Fe3Mn2PdNi6 (Pmm2)

Fe3Mn2PdNi6 was modelled from Fe3Co2PdNi6 (Pmm2; itself made from Ni3Fe by substitution) by replacing Co by Mn.

Method
We optimised the atoms and lattice with plane-wave PBEsol in our DFT code, keeping the symmetry. We then ran r2SCAN (VASP) and TM (VASP) on the result. For comparison we relaxed it with the machine-learned potential MACE-MPA-0.

Computing times, on virtual CPUs of a shared AMD EPYC server
Method | k-points | One run
PBEsol (our DFT code) | 9×9×3 | 3.8 min on 1 CPU
r2SCAN (VASP) | 9×9×3 | not given
TM (VASP) | 9×9×3 | not given
HSE06 (our DFT code) | 9×9×3 | 2.7 min on 16 CPUs
HSE12s (our DFT code) | 9×9×3 | 2.3 min on 16 CPUs
MACE-MPA-0 | n/a | under 1 s on 1 CPU
One run is the wall time to compute the 12-atom cell from scratch, at fixed geometry with those k-points, plus any analysis of its bands, orbitals and charges, which differs between methods.

The formation energy's elemental references include antiferromagnetic fcc Mn. TM is Tao and Mo's meta-GGA, which comes from an expansion of the density matrix. The density of states is a broadened average over interpolated bands, and can be 20% or more from the value at the Fermi level itself. Bulk Fe3Mn2PdNi6 was computed with parallel spins. At its relaxed geometry under PBEsol, the lower of two antiparallel starts ends about 15 meV per magnetic atom higher, and no other order was tried.

Structure
The crystal is orthorhombic, Pmm2 (No. 25), with a = 3.514 Å, b = 3.554 Å, c = 10.679 Å. Its sites are Fe 1a (0, 0, 0.9989), 1a (0, 0, 0.3267), 1a (0, 0, 0.6763); Mn 1b (0, 1/2, 0.1594), 1d (1/2, 1/2, 0.0020); Ni 1c (1/2, 0, 0.1640), 1c (1/2, 0, 0.4991), 1d (1/2, 1/2, 0.3277), 1c (1/2, 0, 0.8364), 1b (0, 1/2, 0.8354), 1d (1/2, 1/2, 0.6727); Pd 1b (0, 1/2, 0.5014).

Properties
Property | Method and value
Formation energy (eV/atom) | MACE-MPA-0 gives −0.022
Spin moment per atom (μB) | r2SCAN gives 1.65, TM gives 1.30
Volume per atom (Å³) | MACE-MPA-0 gives 11.80
Bulk modulus (GPa) | MACE-MPA-0 gives 157
Density of states within 0.4 eV of E_F (states/eV per atom) | r2SCAN gives 0.68, TM gives 0.98

Stability
At 0 K, MACE-MPA-0 finds no imaginary vibration in a supercell of 48 atoms.